Relaxed structures: Mg3Pd3Zn2

In Mg3Pd3Zn2, a fraction x of the Mg atoms was replaced by Cd. Every composition used one cell of 8 atoms with 3 of these sites, and the atoms and the lattice relaxed.

Mg3Pd3Zn2 (Immm), relaxed in PBEsol (our DFT code):
{"group": "Immm", "cell": {"a": 3.547, "b": 4.085, "c": 16.736}, "sites": [["Mg", "2a", 0, 0, 0], ["Mg", "4j", 0, 0.5, 0.1246], ["Pd", "2c", 0, 0, 0.5], ["Pd", "4j", 0, 0.5, 0.3669], ["Zn", "4i", 0, 0, 0.2491]]}

Mg3Pd3Zn2 (Immm), relaxed in r2SCAN+rVV10 (our DFT code):
{"group": "Immm", "cell": {"a": 3.528, "b": 4.088, "c": 16.819}, "sites": [["Mg", "2a", 0, 0, 0], ["Mg", "4j", 0, 0.5, 0.1246], ["Pd", "2c", 0, 0, 0.5], ["Pd", "4j", 0, 0.5, 0.367], ["Zn", "4i", 0, 0, 0.2491]]}

Mg3Pd3Zn2 (Immm), relaxed in mBEEF (VASP):
{"group": "Immm", "cell": {"a": 3.559, "b": 4.084, "c": 16.773}, "sites": [["Mg", "2a", 0, 0, 0], ["Mg", "4j", 0, 0.5, 0.1242], ["Pd", "2c", 0, 0, 0.5], ["Pd", "4j", 0, 0.5, 0.3678], ["Zn", "4i", 0, 0, 0.2481]]}

Mg3Pd3Zn2 (Immm), relaxed in HISS (our DFT code) (doubtful: it relaxed to a cell whose proportions differ from the given one's by over 8%):
{"group": "Immm", "cell": {"a": 3.31, "b": 4.296, "c": 17.553}, "sites": [["Mg", "2a", 0, 0, 0], ["Mg", "4j", 0, 0.5, 0.1233], ["Pd", "2c", 0, 0, 0.5], ["Pd", "4j", 0, 0.5, 0.3695], ["Zn", "4i", 0, 0, 0.2461]]}

Mg3Pd3Zn2 (Immm), relaxed in HSE06 (our DFT code) (doubtful: it relaxed to a cell whose proportions differ from the given one's by over 8%):
{"group": "Immm", "cell": {"a": 3.323, "b": 4.303, "c": 17.525}, "sites": [["Mg", "2a", 0, 0, 0], ["Mg", "4j", 0, 0.5, 0.1231], ["Pd", "2c", 0, 0, 0.5], ["Pd", "4j", 0, 0.5, 0.3699], ["Zn", "4i", 0, 0, 0.2459]]}

Mg2CdPd3Zn2 (Immm), relaxed in PBEsol (our DFT code):
{"group": "Immm", "cell": {"a": 3.663, "b": 4.076, "c": 16.45}, "sites": [["Cd", "2a", 0, 0, 0], ["Mg", "4j", 0, 0.5, 0.1245], ["Pd", "2c", 0, 0, 0.5], ["Pd", "4j", 0, 0.5, 0.3651], ["Zn", "4i", 0, 0, 0.2497]]}

Mg2CdPd3Zn2 (Immm), relaxed in r2SCAN+rVV10 (our DFT code):
{"group": "Immm", "cell": {"a": 3.611, "b": 4.11, "c": 16.609}, "sites": [["Cd", "2a", 0, 0, 0], ["Mg", "4j", 0, 0.5, 0.1245], ["Pd", "2c", 0, 0, 0.5], ["Pd", "4j", 0, 0.5, 0.3649], ["Zn", "4i", 0, 0, 0.2495]]}

Mg2CdPd3Zn2 (Immm), relaxed in mBEEF (VASP):
{"group": "Immm", "cell": {"a": 3.694, "b": 4.059, "c": 16.506}, "sites": [["Cd", "2a", 0, 0, 0], ["Mg", "4j", 0, 0.5, 0.124], ["Pd", "2c", 0, 0, 0.5], ["Pd", "4j", 0, 0.5, 0.3645], ["Zn", "4i", 0, 0, 0.2501]]}

Mg2CdPd3Zn2 (Immm), relaxed in HISS (our DFT code):
{"group": "Immm", "cell": {"a": 3.634, "b": 4.138, "c": 16.838}, "sites": [["Cd", "2a", 0, 0, 0], ["Mg", "4j", 0, 0.5, 0.1232], ["Pd", "2c", 0, 0, 0.5], ["Pd", "4j", 0, 0.5, 0.3652], ["Zn", "4i", 0, 0, 0.2493]]}

Mg2CdPd3Zn2 (Immm), relaxed in HSE06 (our DFT code):
{"group": "Immm", "cell": {"a": 3.658, "b": 4.138, "c": 16.796}, "sites": [["Cd", "2a", 0, 0, 0], ["Mg", "4j", 0, 0.5, 0.1231], ["Pd", "2c", 0, 0, 0.5], ["Pd", "4j", 0, 0.5, 0.3652], ["Zn", "4i", 0, 0, 0.2494]]}

MgCd2Pd3Zn2 (Immm), relaxed in PBEsol (our DFT code):
{"group": "Immm", "cell": {"a": 3.723, "b": 4.083, "c": 16.476}, "sites": [["Cd", "4j", 0, 0.5, 0.1251], ["Mg", "2a", 0, 0, 0], ["Pd", "2c", 0, 0, 0.5], ["Pd", "4j", 0, 0.5, 0.3643], ["Zn", "4i", 0, 0, 0.251]]}

MgCd2Pd3Zn2 (Immm), relaxed in HISS (our DFT code):
{"group": "Immm", "cell": {"a": 3.689, "b": 4.164, "c": 16.833}, "sites": [["Cd", "4j", 0, 0.5, 0.1249], ["Mg", "2a", 0, 0, 0], ["Pd", "2c", 0, 0, 0.5], ["Pd", "4j", 0, 0.5, 0.3648], ["Zn", "4i", 0, 0, 0.2502]]}

Cd3Pd3Zn2 (Immm), relaxed in PBEsol (our DFT code):
{"group": "Immm", "cell": {"a": 3.745, "b": 4.11, "c": 16.515}, "sites": [["Cd", "2a", 0, 0, 0], ["Cd", "4j", 0, 0.5, 0.1261], ["Pd", "2c", 0, 0, 0.5], ["Pd", "4j", 0, 0.5, 0.3629], ["Zn", "4i", 0, 0, 0.2506]]}

Cd3Pd3Zn2 (Immm), relaxed in r2SCAN+rVV10 (our DFT code):
{"group": "Immm", "cell": {"a": 3.741, "b": 4.124, "c": 16.598}, "sites": [["Cd", "2a", 0, 0, 0], ["Cd", "4j", 0, 0.5, 0.1261], ["Pd", "2c", 0, 0, 0.5], ["Pd", "4j", 0, 0.5, 0.3622], ["Zn", "4i", 0, 0, 0.2506]]}

Cd3Pd3Zn2 (Immm), relaxed in HISS (our DFT code):
{"group": "Immm", "cell": {"a": 3.749, "b": 4.176, "c": 16.801}, "sites": [["Cd", "2a", 0, 0, 0], ["Cd", "4j", 0, 0.5, 0.1251], ["Pd", "2c", 0, 0, 0.5], ["Pd", "4j", 0, 0.5, 0.3621], ["Zn", "4i", 0, 0, 0.2504]]}

Cd3Pd3Zn2 (Immm), relaxed in HSE06 (our DFT code):
{"group": "Immm", "cell": {"a": 3.765, "b": 4.174, "c": 16.867}, "sites": [["Cd", "2a", 0, 0, 0], ["Cd", "4j", 0, 0.5, 0.1247], ["Pd", "2c", 0, 0, 0.5], ["Pd", "4j", 0, 0.5, 0.3619], ["Zn", "4i", 0, 0, 0.2504]]}
